Crystal record: SnYSbS4 (I-4m2)

SnYSbS4 was derived from SnBiSbTe4 (I-4m2; itself made from GeSb2Te4 by substitution) by replacing Te by S, then replacing Bi by Y.

Method
Structure relaxed by PBE in the program VASP. Relaxed separately: the machine-learned potential PET-OMAD-S.

Computing times, on virtual CPUs of a shared server
Method | k-points | One run
PBE (VASP) | 6×6×6 | 5.3 min on 1 CPU
LAK (VASP) | 6×6×6 | 9.1 min on 2 CPUs
PET-OMAD-S | n/a | under 1 s on 1 CPU
One run is the wall time to compute the 7-atom cell from scratch, at fixed geometry with those k-points, plus any analysis of its bands, orbitals and charges, which differs between methods.

A machine-learned potential finds that this structure, once disturbed, distorts and gains at least 22 meV per atom. The formation energy's elemental references include the S8 molecule.

Structure
The crystal is tetragonal (I-4m2). Its primitive cell in extended XYZ format, in Å:
7
Lattice="-2.7976 2.7976 5.6078 2.7976 -2.7976 5.6078 2.7976 2.7976 -5.6078" pbc="T T T"
Sn 0 0 0
Sb 0 0 5.608
S 2.798 0 5.539
S 0 0 2.884
S 2.798 0 0.069
S 0 0 8.332
Y 2.798 0 2.804

Y has 6 S at 2.74 to 2.80 Å; Sn has 6 S at 2.80 to 2.88 Å; Sb has 6 S at 2.72 to 2.80 Å.

Properties
Property | PBE | PET-OMAD-S
Formation energy (eV/atom) | −0.867 | −0.925
Volume per atom (Å³) | 25.08 | 24.05

It has no band gap in PBE.

Stability
At 0 K, PET-OMAD-S finds it unstable, with imaginary vibration at the zone centre (down to 99i cm⁻¹).